Relaxed structures: LaY5N6

In LaY5N6, one Y atom in 20 (site 2 of 3) was replaced by Sc, Sr or Hf. All runs used one cell of 48 atoms, in which the atoms and the lattice relaxed.

LaY5N6 (C2/m), relaxed in r2SCAN+SOC:
{"group": "C2/m", "cell": {"a": 6.088, "b": 10.545, "c": 6.08, "beta": 109.48}, "sites": [["La", "2a", 0, 0, 0], ["N", "4i", 0.2409, 0.5, 0.2551], ["N", "8j", 0.243, 0.328, 0.7453], ["Y", "2d", 0, 0.5, 0.5], ["Y", "4g", 0, 0.3336, 0], ["Y", "4h", 0, 0.1687, 0.5]]}

LaY5N6 (C2/m), relaxed in PBE0-1/3:
{"group": "C2/m", "cell": {"a": 6.062, "b": 10.501, "c": 6.055, "beta": 109.48}, "sites": [["La", "2a", 0, 0, 0], ["N", "4i", 0.2411, 0.5, 0.2549], ["N", "8j", 0.2432, 0.3281, 0.7455], ["Y", "2d", 0, 0.5, 0.5], ["Y", "4g", 0, 0.3336, 0], ["Y", "4h", 0, 0.1688, 0.5]]}

LaY5N6 (C2/m), relaxed in HSE06:
{"group": "C2/m", "cell": {"a": 6.07, "b": 10.514, "c": 6.062, "beta": 109.48}, "sites": [["La", "2a", 0, 0, 0], ["N", "4i", 0.2411, 0.5, 0.2548], ["N", "8j", 0.2432, 0.3282, 0.7455], ["Y", "2d", 0, 0.5, 0.5], ["Y", "4g", 0, 0.3336, 0], ["Y", "4h", 0, 0.1688, 0.5]]}

Sc substituting for Y (site 2 of 3) in LaY5N6 (C2/m), 1 in 20, relaxed in r2SCAN:
48
Lattice="5.0579 -5.2589 -5.7144 -5.0579 -5.2589 5.7144 -7.0865 5.2589 -5.714" pbc="T T T"
Y -3.049 -1.772 -8.565
N -2.06 -3.446 -7.172
N -5.094 -1.814 -7.175
N -1.961 -0.005 -7.176
N -5.07 1.848 -7.132
Y -4.05 -3.529 -5.714
Y 2.022 -3.51 -5.714
Y -1.014 -1.749 -5.715
La -4.05 0.023 -5.714
Y -7.064 1.763 -5.708
N -3.131 -5.315 -4.304
N 2.969 -5.261 -4.251
N -6.04 -3.446 -4.256
N -3.007 -1.814 -4.254
N -6.14 -0.005 -4.252
N -3.03 1.848 -4.297
N -5.989 3.451 -4.302
N 0.032 -3.456 -4.25
Y -2.045 -7.03 -2.879
Y -5.057 -5.269 -2.875
Y 1.006 -5.26 -2.86
Y -2.013 -3.481 -2.853
Y -5.052 -1.772 -2.863
Y -2.02 -0.001 -2.854
Y -5.053 1.784 -2.877
Y -8.105 -3.475 -2.837
Y 1.03 -1.771 -2.836
Y -8.102 -0.01 -2.839
N -1.047 -8.715 -1.465
N -4.08 -7.067 -1.46
N -0.947 -5.253 -1.465
N -4.082 -3.451 -1.463
N -1.049 -1.809 -1.459
N -3.983 -0.002 -1.464
N -7.17 -1.808 -1.412
N -10.028 -0.056 -1.409
Y 0 -7.008 0.001
La -3.036 -5.253 0
Y -6.095 -3.496 -0.006
Sc -9.108 -1.739 0
Y -3.036 -1.748 0
La -12.125 -0.007 0.007
La -6.091 -0.007 -0.007
N -1.992 -7.067 1.46
N -5.126 -5.253 1.465
N -1.99 -3.451 1.463
N -5.023 -1.809 1.459
Y -4.059 -3.481 2.853

Sc substituting for Y (site 2 of 3) in LaY5N6 (C2/m), 1 in 20, relaxed in PBEsol:
48
Lattice="5.0158 -5.2152 -5.6676 -5.0158 -5.2152 5.6676 -7.0273 5.2152 -5.667" pbc="T T T"
Y -3.02 -1.751 -8.497
N -2.041 -3.42 -7.115
N -5.049 -1.8 -7.114
N -1.947 -0.008 -7.117
N -5.03 1.825 -7.078
Y -4.017 -3.494 -5.667
Y 2.005 -3.477 -5.667
Y -7.027 -1.734 -5.666
Y -1.006 -1.734 -5.668
La -4.017 0.025 -5.667
Y -7.006 1.752 -5.663
N -3.104 -5.276 -4.272
N -3.003 1.825 -4.257
N -5.941 3.422 -4.267
N 2.948 -5.22 -4.217
N -5.992 -3.42 -4.219
N 0.031 -3.431 -4.214
N -2.984 -1.8 -4.221
N -6.086 -0.008 -4.218
Y -2.025 -6.966 -2.853
Y -5.015 -5.221 -2.851
Y -5.011 1.767 -2.853
Y 1 -5.211 -2.834
Y -1.999 -3.455 -2.831
Y -8.038 -3.448 -2.814
Y -5.013 -1.751 -2.838
Y 1.02 -1.75 -2.814
Y -8.034 -0.006 -2.816
Y -2.006 0.004 -2.833
N -1.037 -8.646 -1.453
N -0.942 -5.213 -1.452
N -4.048 -3.427 -1.453
N -3.954 -0.004 -1.45
N -4.044 -7.009 -1.447
N -7.108 -1.793 -1.399
N -1.04 -1.795 -1.446
N -9.945 -0.061 -1.395
La -3.011 -5.208 0
Y -6.043 -3.463 -0.004
Sc -9.032 -1.719 0
Y -3.011 -1.732 0
La -12.026 -0.004 0.006
La -6.039 -0.004 -0.005
N -1.978 -7.009 1.447
N -4.982 -1.795 1.447
N -5.08 -5.213 1.453
N -1.974 -3.427 1.453
Y -4.022 -3.455 2.831

Sc substituting for Y (site 2 of 3) in LaY5N6 (C2/m), 1 in 20, relaxed in r2SCAN+SOC:
48
Lattice="5.0576 -5.2586 -5.714 -5.0576 -5.2586 5.714 -7.0864 5.2586 -5.714" pbc="T T T"
Y -3.049 -1.771 -8.564
N -2.06 -3.446 -7.172
N -5.094 -1.816 -7.173
N -1.961 -0.007 -7.176
N -5.074 1.842 -7.136
La -7.068 -5.264 -5.707
Y -4.05 -3.526 -5.714
Y 2.022 -3.508 -5.714
Y -1.014 -1.748 -5.715
La -4.05 0.027 -5.714
Y -7.063 1.765 -5.709
N -3.133 -5.321 -4.308
N 2.969 -5.263 -4.251
N -6.04 -3.446 -4.256
N -3.007 -1.816 -4.255
N -6.139 -0.007 -4.252
N -3.027 1.842 -4.292
N -5.989 3.45 -4.303
N 0.032 -3.457 -4.249
Y -2.044 -7.028 -2.878
Y -5.057 -5.267 -2.875
Y 1.007 -5.257 -2.859
Y -2.013 -3.479 -2.852
Y -5.051 -1.771 -2.864
Y -2.021 0.002 -2.855
Y -5.053 1.786 -2.877
Y -8.106 -3.473 -2.836
Y 1.03 -1.77 -2.836
Y -8.101 -0.008 -2.839
N -1.046 -8.716 -1.465
N -4.08 -7.068 -1.459
N -0.947 -5.254 -1.465
N -4.082 -3.452 -1.465
N -1.049 -1.811 -1.458
N -3.983 -0.004 -1.463
N -7.169 -1.809 -1.411
N -10.025 -0.062 -1.406
Y 0 -7.006 0.001
La -3.036 -5.251 0
Y -6.095 -3.494 -0.005
Sc -9.108 -1.73 0
Y -3.036 -1.746 0
La -6.09 -0.005 -0.007
N -1.992 -7.068 1.459
N -5.125 -5.254 1.465
N -1.99 -3.452 1.465
N -5.023 -1.811 1.458
Y -4.059 -3.479 2.852

Sc substituting for Y (site 2 of 3) in LaY5N6 (C2/m), 1 in 20, relaxed in PBE0-1/3:
48
Lattice="5.0365 -5.2366 -5.6909 -5.0365 -5.2366 5.6909 -7.0568 5.2366 -5.6907" pbc="T T T"
Y -3.037 -1.765 -8.529
N -2.051 -3.433 -7.142
N -5.072 -1.806 -7.144
N -1.955 -0.006 -7.145
N -5.049 1.839 -7.102
Y -4.033 -3.514 -5.691
Y 2.013 -3.495 -5.691
Y -1.01 -1.741 -5.691
La -4.033 0.023 -5.691
Y -7.034 1.756 -5.685
N -3.117 -5.294 -4.288
N -3.018 1.839 -4.28
N -5.964 3.436 -4.286
N 2.957 -5.24 -4.234
N -6.016 -3.433 -4.24
N 0.031 -3.444 -4.233
N -2.995 -1.806 -4.238
N -6.112 -0.006 -4.236
Y -2.036 -7.001 -2.867
Y -5.035 -5.245 -2.863
Y -5.03 -1.765 -2.852
Y -5.032 1.779 -2.865
Y 1.002 -5.237 -2.849
Y -8.071 -3.458 -2.825
Y -2.005 -3.464 -2.841
Y 1.026 -1.764 -2.824
Y -8.068 -0.009 -2.828
Y -2.012 0 -2.842
N -1.041 -8.68 -1.458
N -4.062 -7.037 -1.452
N -0.944 -5.231 -1.458
N -4.064 -3.437 -1.457
N -1.044 -1.801 -1.451
N -3.967 -0.004 -1.457
N -7.14 -1.8 -1.405
N -9.987 -0.057 -1.403
Y 0 -6.977 0.001
La -3.023 -5.23 0
Y -6.069 -3.48 -0.006
Sc -9.07 -1.731 0
Y -3.023 -1.739 0
La -12.074 -0.006 0.007
La -6.065 -0.006 -0.007
N -1.985 -7.037 1.452
N -5.103 -5.231 1.458
N -1.983 -3.437 1.457
N -5.003 -1.801 1.451
Y -4.042 -3.464 2.841

Sc substituting for Y (site 2 of 3) in LaY5N6 (C2/m), 1 in 20, relaxed in HSE06:
48
Lattice="5.0427 -5.2433 -5.6979 -5.0427 -5.2433 5.6979 -7.0657 5.2433 -5.6981" pbc="T T T"
Y -3.041 -1.768 -8.54
N -2.054 -3.437 -7.151
N -5.079 -1.807 -7.154
N -1.958 -0.005 -7.154
N -5.056 1.84 -7.112
Y -4.039 -3.519 -5.698
Y 2.016 -3.5 -5.698
Y -1.011 -1.744 -5.699
La -4.039 0.023 -5.698
Y -7.043 1.757 -5.692
N -3.121 -5.301 -4.295
N -3.022 1.84 -4.284
N -5.972 3.442 -4.291
N 2.961 -5.245 -4.24
N -6.024 -3.437 -4.246
N 0.031 -3.447 -4.239
N -2.999 -1.807 -4.242
N -6.119 -0.005 -4.242
Y -2.039 -7.01 -2.87
Y -5.042 -5.253 -2.867
Y 1.003 -5.244 -2.852
Y -5.036 -1.768 -2.856
Y -5.038 1.78 -2.869
Y -8.082 -3.464 -2.829
Y -2.007 -3.469 -2.844
Y 1.027 -1.767 -2.828
Y -8.078 -0.01 -2.831
Y -2.014 -0.001 -2.846
N -1.042 -8.691 -1.459
N -4.067 -7.044 -1.455
N -0.946 -5.236 -1.459
N -4.069 -3.441 -1.459
N -1.045 -1.802 -1.454
N -3.973 -0.002 -1.458
N -7.148 -1.801 -1.408
N -9.999 -0.057 -1.404
Y 0 -6.987 0.001
La -3.027 -5.238 0
Y -6.077 -3.486 -0.006
Sc -9.081 -1.732 0
Y -3.027 -1.742 0
La -12.09 -0.007 0.007
La -6.073 -0.007 -0.007
N -1.987 -7.044 1.455
N -5.108 -5.236 1.459
N -1.986 -3.441 1.459
N -5.009 -1.802 1.454
Y -4.047 -3.469 2.844

Sr substituting for Y (site 2 of 3) in LaY5N6 (C2/m), 1 in 20, relaxed in r2SCAN:
48
Lattice="5.0784 -5.2867 -5.7531 -5.0784 -5.2867 5.7531 -7.1241 5.2867 -5.7606" pbc="T T T"
Y -3.057 -1.783 -8.637
N -5.187 1.726 -7.324
N -2.086 -3.486 -7.211
N -5.133 -1.808 -7.209
N -1.983 0.023 -7.215
Y -4.073 -3.499 -5.759
Y 2.028 -3.54 -5.755
La -4.073 0.025 -5.759
Y -1.024 -1.764 -5.746
N 2.98 -5.289 -4.31
N -6.061 -3.486 -4.307
N 0.025 -3.458 -4.319
N -3.014 -1.808 -4.309
N -6.164 0.023 -4.302
N -3.071 -5.186 -4.186
N -2.96 1.726 -4.194
N -6.18 3.466 -4.19
Y -2.032 -7.082 -2.868
Y -5.085 -5.289 -2.874
Y 1.013 -5.281 -2.879
Y -8.129 -3.502 -2.896
Y -2.05 -3.504 -2.88
Y -5.09 -1.783 -2.88
Y 1.01 -1.795 -2.889
Y -8.14 -0.002 -2.891
Y -2.036 0.005 -2.878
Y -5.097 1.784 -2.869
N -7.045 -1.821 -1.574
N -10.154 0.1 -1.578
N -4.109 -7.104 -1.475
N -4.091 -3.465 -1.451
N -1.026 -1.82 -1.45
N -1.048 -8.745 -1.438
N -0.954 -5.303 -1.448
N -4.003 -0.002 -1.446
Y 0.001 -7.051 -0.011
La -3.051 -5.293 -0.002
Y -6.085 -3.535 -0.002
Y -0.016 -3.535 -0.002
Sr -9.152 -1.761 -0.006
Y -3.051 -1.761 -0.002
La -12.183 -0.011 -0.012
La -6.121 -0.011 0
N -5.147 -5.303 1.444
N -2.01 -3.465 1.447
N -5.075 -1.82 1.447
N -1.992 -7.104 1.471
Y -4.052 -3.504 2.876

Sr substituting for Y (site 2 of 3) in LaY5N6 (C2/m), 1 in 20, relaxed in PBEsol:
48
Lattice="5.0359 -5.2412 -5.706 -5.0359 -5.2412 5.706 -7.0644 5.2412 -5.7133" pbc="T T T"
Y -3.034 -1.764 -8.564
N -5.144 1.71 -7.264
N -2.066 -3.457 -7.152
N -5.088 -1.789 -7.15
N -1.969 0.024 -7.156
Y -4.039 -3.469 -5.711
Y 2.011 -3.509 -5.708
Y -1.014 -1.751 -5.7
La -4.039 0.024 -5.711
N 2.959 -5.242 -4.276
N -6.012 -3.457 -4.271
N 0.023 -3.43 -4.285
N -2.99 -1.789 -4.273
N -6.109 0.024 -4.267
N -3.045 -5.141 -4.154
N -2.935 1.71 -4.158
N -6.129 3.438 -4.155
Y 1.003 -5.239 -2.857
Y -8.061 -3.478 -2.873
Y -2.031 -3.477 -2.854
Y -5.045 -1.764 -2.859
Y 1.001 -1.777 -2.866
Y -8.071 -0.003 -2.867
Y -2.017 0.002 -2.852
Y -2.015 -7.018 -2.844
Y -5.043 -5.244 -2.85
Y -5.054 1.763 -2.844
N -6.986 -1.804 -1.562
N -10.07 0.101 -1.563
N -4.074 -7.039 -1.463
N -1.037 -8.671 -1.425
N -0.949 -5.256 -1.437
N -4.054 -3.435 -1.439
N -1.017 -1.801 -1.44
N -3.973 -0.001 -1.434
Y 0 -6.992 -0.01
La -3.025 -5.248 -0.002
Y -6.034 -3.506 -0.002
Y -0.016 -3.506 -0.002
Sr -9.075 -1.748 -0.005
Y -3.025 -1.747 -0.002
La -12.08 -0.012 -0.011
La -6.071 -0.012 0
N -5.101 -5.256 1.433
N -1.996 -3.435 1.435
N -5.033 -1.801 1.437
N -1.976 -7.039 1.459
Y -4.019 -3.477 2.85

Sr substituting for Y (site 2 of 3) in LaY5N6 (C2/m), 1 in 20, relaxed in r2SCAN+SOC:
48
Lattice="5.0778 -5.2857 -5.753 -5.0778 -5.2857 5.753 -7.123 5.2857 -5.7603" pbc="T T T"
Y -3.056 -1.783 -8.637
N -5.187 1.726 -7.323
N -2.085 -3.485 -7.21
N -5.132 -1.807 -7.208
N -1.983 0.024 -7.215
Y -4.073 -3.499 -5.758
Y 2.028 -3.54 -5.755
La -4.073 0.024 -5.758
Y -1.023 -1.764 -5.746
N 2.98 -5.287 -4.31
N -6.061 -3.485 -4.307
N 0.025 -3.457 -4.319
N -3.014 -1.807 -4.308
N -6.163 0.024 -4.302
N -3.071 -5.185 -4.186
N -2.959 1.726 -4.194
N -6.179 3.466 -4.19
Y -2.032 -7.081 -2.868
Y -5.085 -5.288 -2.873
Y 1.013 -5.281 -2.878
Y -8.128 -3.502 -2.896
Y -2.049 -3.504 -2.879
Y -5.09 -1.783 -2.88
Y 1.009 -1.795 -2.889
Y -8.139 -0.002 -2.89
Y -2.036 0.005 -2.878
Y -5.096 1.784 -2.868
N -7.044 -1.82 -1.574
N -10.153 0.101 -1.578
N -4.109 -7.101 -1.475
N -4.09 -3.464 -1.451
N -1.026 -1.819 -1.451
N -1.048 -8.743 -1.438
N -0.954 -5.301 -1.448
N -4.003 -0.001 -1.446
Y 0.001 -7.05 -0.011
La -3.05 -5.293 -0.002
Y -6.084 -3.535 -0.001
Y -0.016 -3.535 -0.002
Sr -9.151 -1.761 -0.005
Y -3.05 -1.761 -0.002
La -12.181 -0.012 -0.011
La -6.12 -0.012 0
N -5.146 -5.301 1.445
N -2.01 -3.464 1.447
N -5.074 -1.819 1.447
N -1.992 -7.101 1.471
Y -4.051 -3.504 2.876

Hf substituting for Y (site 2 of 3) in LaY5N6 (C2/m), 1 in 20, relaxed in r2SCAN:
48
Lattice="5.0549 -5.2543 -5.7043 -5.0549 -5.2543 5.7043 -7.0833 5.2543 -5.7048" pbc="T T T"
Y -3.064 -1.768 -8.544
N -2.057 -3.439 -7.166
N -5.085 -1.819 -7.166
N -1.957 -0.007 -7.168
N -5.033 1.902 -7.068
La -7.081 -5.253 -5.695
Y -4.049 -3.526 -5.705
Y 2.02 -3.502 -5.704
Y -7.084 -1.747 -5.698
Y -1.014 -1.747 -5.711
La -4.049 0.008 -5.705
Y -7.064 1.759 -5.698
N -3.159 -5.372 -4.355
N -3.065 1.902 -4.341
N -5.917 3.451 -4.35
N 2.969 -5.254 -4.233
N 0.034 -3.455 -4.231
N -6.04 -3.439 -4.243
N -3.012 -1.819 -4.243
N -6.141 -0.007 -4.242
Y -2.043 -7.022 -2.869
Y -5.056 -5.257 -2.865
Y 1.001 -5.267 -2.861
Y -5.033 -1.768 -2.866
Y -5.054 1.778 -2.87
Y -8.099 -3.476 -2.835
Y -1.999 -3.475 -2.841
Y 1.029 -1.767 -2.836
Y -8.096 -0.003 -2.84
Y -2.015 -0.013 -2.844
N -1.049 -8.71 -1.473
N -4.077 -7.061 -1.462
N -0.945 -5.242 -1.469
N -4.087 -3.446 -1.466
N -1.053 -1.807 -1.463
N -3.983 0.001 -1.472
N -7.236 -1.803 -1.355
N -9.994 -0.117 -1.35
La -3.035 -5.25 0
Y -6.088 -3.496 -0.007
Hf -9.104 -1.738 0
Y -3.035 -1.749 0
La -6.072 0.001 -0.01
N -1.992 -7.061 1.462
N -5.124 -5.242 1.469
N -1.983 -3.446 1.466
N -5.016 -1.807 1.463
Y -4.07 -3.475 2.841

Hf substituting for Y (site 2 of 3) in LaY5N6 (C2/m), 1 in 20, relaxed in PBEsol:
48
Lattice="5.0144 -5.211 -5.6584 -5.0144 -5.211 5.6584 -7.0251 5.211 -5.6577" pbc="T T T"
Y -3.033 -1.749 -8.478
N -2.038 -3.413 -7.108
N -5.041 -1.801 -7.107
N -1.943 -0.007 -7.108
N -4.989 1.885 -7.01
La -7.023 -5.211 -5.65
Y -4.015 -3.496 -5.658
Y 2.004 -3.473 -5.658
Y -7.025 -1.734 -5.652
Y -1.005 -1.734 -5.664
La -4.015 0.005 -5.658
Y -7.008 1.744 -5.653
N -3.126 -5.32 -4.313
N -3.041 1.885 -4.306
N -5.874 3.426 -4.31
N 2.948 -5.21 -4.2
N -5.993 -3.413 -4.208
N 0.034 -3.428 -4.197
N -2.989 -1.801 -4.209
N -6.088 -0.007 -4.208
Y -2.023 -6.96 -2.845
Y -5.014 -5.213 -2.841
Y 0.996 -5.223 -2.835
Y -8.031 -3.452 -2.812
Y -1.987 -3.454 -2.821
Y -4.998 -1.749 -2.838
Y 1.018 -1.749 -2.813
Y -8.031 -0.002 -2.816
Y -2.002 -0.012 -2.823
Y -5.013 1.759 -2.845
N -1.039 -8.639 -1.461
N -4.042 -7.001 -1.451
N -0.94 -5.2 -1.455
N -4.053 -3.42 -1.453
N -1.043 -1.79 -1.452
N -3.953 0.001 -1.458
N -7.171 -1.785 -1.348
N -9.919 -0.108 -1.344
La -3.01 -5.208 0
Y -6.037 -3.467 -0.005
Hf -9.03 -1.73 0.001
Y -3.01 -1.736 0
La -6.022 0 -0.007
N -1.977 -7.001 1.451
N -5.08 -5.2 1.455
N -1.967 -3.42 1.453
N -4.976 -1.79 1.452
Y -4.033 -3.454 2.822

Hf substituting for Y (site 2 of 3) in LaY5N6 (C2/m), 1 in 20, relaxed in r2SCAN+SOC:
48
Lattice="5.0546 -5.254 -5.704 -5.0546 -5.254 5.704 -7.0828 5.254 -5.7044" pbc="T T T"
Y -3.064 -1.768 -8.543
N -2.057 -3.439 -7.166
N -5.085 -1.819 -7.166
N -1.957 -0.007 -7.167
N -5.032 1.903 -7.067
La -7.08 -5.253 -5.694
Y -4.048 -3.526 -5.704
Y 2.02 -3.502 -5.704
Y -7.083 -1.747 -5.698
Y -1.013 -1.747 -5.711
La -4.048 0.008 -5.704
Y -7.063 1.759 -5.698
N -3.159 -5.371 -4.355
N -5.916 3.451 -4.35
N -3.065 1.903 -4.342
N 2.969 -5.254 -4.232
N 0.034 -3.455 -4.231
N -6.04 -3.439 -4.243
N -3.012 -1.819 -4.243
N -6.14 -0.007 -4.241
Y -2.043 -7.021 -2.869
Y -5.056 -5.257 -2.865
Y 1.001 -5.267 -2.861
Y -5.033 -1.768 -2.865
Y -5.053 1.778 -2.87
Y -8.098 -3.476 -2.835
Y -1.999 -3.475 -2.841
Y 1.029 -1.767 -2.835
Y -8.096 -0.003 -2.84
Y -2.015 -0.013 -2.844
N -1.049 -8.709 -1.473
N -4.077 -7.061 -1.462
N -0.945 -5.242 -1.469
N -4.086 -3.446 -1.466
N -1.053 -1.806 -1.463
N -3.983 0 -1.472
N -7.236 -1.803 -1.355
N -9.993 -0.117 -1.35
La -3.034 -5.25 0
Y -6.088 -3.495 -0.007
Hf -9.103 -1.738 0
Y -3.034 -1.749 0
La -6.071 0.001 -0.01
N -1.992 -7.061 1.461
N -5.123 -5.242 1.469
N -1.982 -3.446 1.466
N -5.016 -1.806 1.463
Y -4.07 -3.475 2.84

Hf substituting for Y (site 2 of 3) in LaY5N6 (C2/m), 1 in 20, relaxed in HSE06:
48
Lattice="5.0391 -5.2398 -5.688 -5.0391 -5.2398 5.688 -7.0616 5.2398 -5.689" pbc="T T T"
Y -3.056 -1.765 -8.52
N -2.05 -3.43 -7.144
N -5.069 -1.812 -7.146
N -1.952 -0.007 -7.144
N -5.017 1.896 -7.047
La -7.059 -5.238 -5.678
Y -4.036 -3.516 -5.689
Y 2.014 -3.493 -5.688
Y -7.063 -1.742 -5.681
Y -1.01 -1.742 -5.696
La -4.036 0.006 -5.689
Y -7.043 1.752 -5.681
N -3.148 -5.354 -4.342
N -3.056 1.896 -4.33
N -5.904 3.442 -4.337
N 2.962 -5.239 -4.221
N -6.023 -3.43 -4.234
N 0.034 -3.448 -4.219
N -3.004 -1.812 -4.232
N -6.121 -0.007 -4.234
Y -2.037 -7.004 -2.86
Y 0.997 -5.254 -2.855
Y -5.041 -5.243 -2.855
Y -5.017 -1.765 -2.857
Y -5.038 1.774 -2.86
Y -8.074 -3.466 -2.829
Y -1.992 -3.463 -2.831
Y 1.025 -1.764 -2.829
Y -8.071 -0.003 -2.834
Y -2.008 -0.014 -2.834
N -1.045 -8.688 -1.469
N -4.064 -7.04 -1.457
N -0.945 -5.227 -1.466
N -4.073 -3.438 -1.462
N -1.05 -1.799 -1.459
N -3.973 0 -1.467
N -7.208 -1.798 -1.353
N -9.964 -0.114 -1.348
La -3.025 -5.236 0
Y -6.069 -3.487 -0.009
Hf -9.076 -1.734 -0.001
Y -3.025 -1.744 0
La -6.053 0.001 -0.012
N -1.986 -7.04 1.457
N -5.105 -5.227 1.465
N -1.977 -3.438 1.462
N -5.001 -1.799 1.459
Y -4.058 -3.463 2.831
